Relaxed structures: FeNi2

Biaxial strain was applied to FeNi2 in the (001) plane. Positive strain is tensile. The atoms and the rest of the lattice relaxed, so that the only stress is the imposed one.

FeNi2 (I4/mmm), spin-polarized, relaxed in r2SCAN:
{"group": "I4/mmm", "cell": {"a": 2.503, "c": 10.485}, "sites": [["Fe", "2a", 0, 0, 0], ["Ni", "4e", 0, 0, 0.3319]]}

FeNi2 (I4/mmm), +0.8% biaxial strain in the (001) plane, spin-polarized, relaxed in PBEsol:
{"group": "I4/mmm", "cell": {"a": 2.492, "c": 10.348}, "sites": [["Fe", "2a", 0, 0, 0], ["Ni", "4e", 0, 0, 0.3337]]}

FeNi2 (I4/mmm), +1.6% biaxial strain in the (001) plane, spin-polarized, relaxed in PBEsol:
{"group": "I4/mmm", "cell": {"a": 2.511, "c": 10.256}, "sites": [["Fe", "2a", 0, 0, 0], ["Ni", "4e", 0, 0, 0.3338]]}

FeNi2 (I4/mmm), +2.4% biaxial strain in the (001) plane, spin-polarized, relaxed in PBEsol:
{"group": "I4/mmm", "cell": {"a": 2.531, "c": 10.162}, "sites": [["Fe", "2a", 0, 0, 0], ["Ni", "4e", 0, 0, 0.3338]]}

FeNi2 (I4/mmm), +2.4% biaxial strain in the (001) plane, spin-polarized, relaxed in r2SCAN:
{"group": "I4/mmm", "cell": {"a": 2.563, "c": 10.204}, "sites": [["Fe", "2a", 0, 0, 0], ["Ni", "4e", 0, 0, 0.3321]]}

FeNi2 (I4/mmm), +2.4% biaxial strain in the (001) plane, other dimensions held, spin-polarized, relaxed in PBEsol:
{"group": "I4/mmm", "cell": {"a": 2.531, "c": 10.44}, "sites": [["Fe", "2a", 0, 0, 0], ["Ni", "4e", 0, 0, 0.3338]]}
